Relaxed structures: TiSi2O6

One point defect at a time was put into TiSi2O6: O vacancy (next to 2 Si); Si vacancy. The perfect cell has 36 atoms. Its lattice was held, and the atoms relaxed.

A neutral O vacancy (next to 2 Si) in TiSi2O6 (C222), 36-atom cell, relaxed in PBEsol (Quantum ESPRESSO):
35
Lattice="-5.1537 0 -5.8217 5.1537 0 -5.8217 -5.1537 -9.4281 0" pbc="T T T"
O -4.012 -5.822 -10.572
Si -1.29 -2.283 -9.685
Si -3.623 -7.01 -9.483
O 0.021 -2.03 -8.763
O -2.577 -2.556 -8.733
O -5.005 -7.28 -8.623
Si -1.531 -7.01 -7.982
Si -6.4 -7.056 -7.795
Si 1.268 -2.442 -7.812
Si -3.864 -2.283 -7.78
O -1.832 -8.361 -7.084
O -1.141 -5.822 -6.893
O -6.193 -5.727 -6.863
O 0.926 -3.781 -6.937
O -6.652 -8.361 -6.842
O -4.116 -3.603 -6.848
O 1.533 -1.202 -6.787
O -3.613 -0.973 -6.837
Ti -2.65 -9.424 -5.867
Ti -7.657 -9.424 -5.776
Ti 0 -4.858 -5.822
Ti -5.154 -4.67 -5.822
O -1.533 -1.202 -4.857
O -3.656 -8.361 -4.801
O -4.115 -5.727 -4.78
O -6.191 -3.603 -4.795
O 3.613 -0.973 -4.807
O -0.926 -3.781 -4.706
O -8.476 -8.361 -4.56
Si -3.908 -7.056 -3.849
Si -1.268 -2.442 -3.832
O -5.302 -7.28 -3.021
O -2.577 -6.854 -2.911
O -2.577 -2.731 -2.911
O -0.021 -2.03 -2.88

A neutral Si vacancy in TiSi2O6 (C222), 36-atom cell, relaxed in PBEsol (Quantum ESPRESSO):
{"group": "C2", "cell": {"a": 10.307, "b": 11.643, "c": 10.745, "beta": 118.66}, "sites": [["O", "4c", 0.0286, 0.6657, 0.6354], ["O", "4c", 0.0462, 0.1604, 0.1352], ["O", "4c", 0.0548, 0.6535, 0.1397], ["O", "4c", 0.0845, 0.1337, 0.4048], ["O", "4c", 0.1273, 0.3328, 0.8276], ["O", "4c", 0.1303, 0.8604, 0.3393], ["O", "4c", 0.1344, 0.4887, 0.0147], ["O", "4c", 0.1361, 0.0434, 0.5046], ["O", "4c", 0.1427, 0.5026, 0.5504], ["O", "4c", 0.1431, 0.9903, 0.0398], ["O", "4c", 0.1716, 0.8171, 0.8961], ["O", "4c", 0.1879, 0.3579, 0.3781], ["Si", "2a", 0, 0.073, 0], ["Si", "2a", 0, 0.5704, 0], ["Si", "2b", 0, 0.5857, 0.5], ["Si", "4c", 0.2351, 0.4065, 0.9721], ["Si", "4c", 0.2359, 0.9372, 0.4785], ["Ti", "4c", 0.0035, 0.75, 0.7637], ["Ti", "4c", 0.0445, 0.2453, 0.2755]]}
